Relaxed structures: HfPtS2Te2

In a sheet of HfPtS2Te2, a fraction x of the S atoms was replaced by Se. Every composition used one cell of 12 atoms with 4 of these sites, and the atoms and the in-plane lattice relaxed.

A sheet of HfPtS2Te2, relaxed in PBE (GPAW):
12
Lattice="-3.7911 6.3356 0 -3.7911 -6.3356 0 0 0 16.3017" pbc="T T F"
S -5.687 2.17 6.378
S -1.896 2.17 6.378
S -3.791 -1.215 6.779
S -3.791 5.12 6.779
Hf -3.791 -5.175 7.636
Hf -3.791 1.161 7.636
Pt -5.687 -2.173 8.067
Pt -1.896 -2.173 8.067
Te -5.687 0.016 9.612
Te -1.896 0.016 9.612
Te -3.791 -3.126 9.683
Te -3.791 3.21 9.683

A sheet of Hf2Pt2SeS3Te4, relaxed in PBE (GPAW):
12
Lattice="-3.7959 6.3433 0 -3.7959 -6.3433 0 0 0 16.3607" pbc="T T F"
S -5.7 2.158 6.406
S -1.892 2.158 6.406
Se -3.796 -1.194 6.754
S -3.796 5.104 6.838
Hf -3.796 -5.193 7.685
Hf -3.796 1.352 7.767
Pt -5.724 -2.226 8.122
Pt -1.868 -2.226 8.122
Te -5.681 -0.002 9.631
Te -1.911 -0.002 9.631
Te -3.796 -3.15 9.719
Te -3.796 3.223 9.869

A sheet of HfPtSeSTe2, relaxed in PBE (GPAW):
12
Lattice="-3.8087 6.3446 0 -3.8087 -6.3446 0 0 0 16.3877" pbc="T T F"
S -5.713 2.138 6.4
S -1.904 2.138 6.4
Se -3.809 -1.219 6.768
Se -3.809 5.125 6.768
Hf -3.809 -5.011 7.774
Hf -3.809 1.333 7.774
Pt -5.713 -2.275 8.139
Pt -1.904 -2.275 8.139
Te -5.713 -0.015 9.61
Te -1.904 -0.015 9.61
Te -3.809 -3.135 9.86
Te -3.809 3.21 9.86

A sheet of Hf2Pt2Se3STe4, relaxed in PBE (GPAW) (doubtful: the cells may differ in a second way, such as a distortion that only some of them made, so their differences needn't come from the stated change):
12
Lattice="-3.8567 6.3604 0 -3.8567 -6.3604 0 0 0 16.4147" pbc="T T F"
Se -3.89 -1.234 6.427
Se -3.823 5.126 6.427
Se -5.785 2.236 6.678
S -1.928 2.157 6.793
Hf -3.912 -5.507 7.907
Hf -3.801 0.853 7.907
Pt -5.785 -2.043 8.075
Pt -1.928 -1.93 8.061
Te -3.824 -3.032 9.589
Te -3.889 3.328 9.589
Te -5.785 -0.015 9.861
Te -1.928 0.06 9.941

A sheet of HfPtSe2Te2, relaxed in PBE (GPAW) (doubtful: the cells may differ in a second way, such as a distortion that only some of them made, so their differences needn't come from the stated change):
12
Lattice="-3.8699 6.3788 0 -3.8699 -6.3788 0 0 0 16.4418" pbc="T T F"
Se -3.87 -1.213 6.415
Se -3.87 5.166 6.415
Se -5.805 2.21 6.716
Se -1.935 2.21 6.716
Hf -3.87 -5.585 7.985
Hf -3.87 0.794 7.985
Pt -5.805 -1.957 8.068
Pt -1.935 -1.957 8.068
Te -3.87 -3.048 9.55
Te -3.87 3.331 9.55
Te -5.805 0.023 9.969
Te -1.935 0.023 9.969
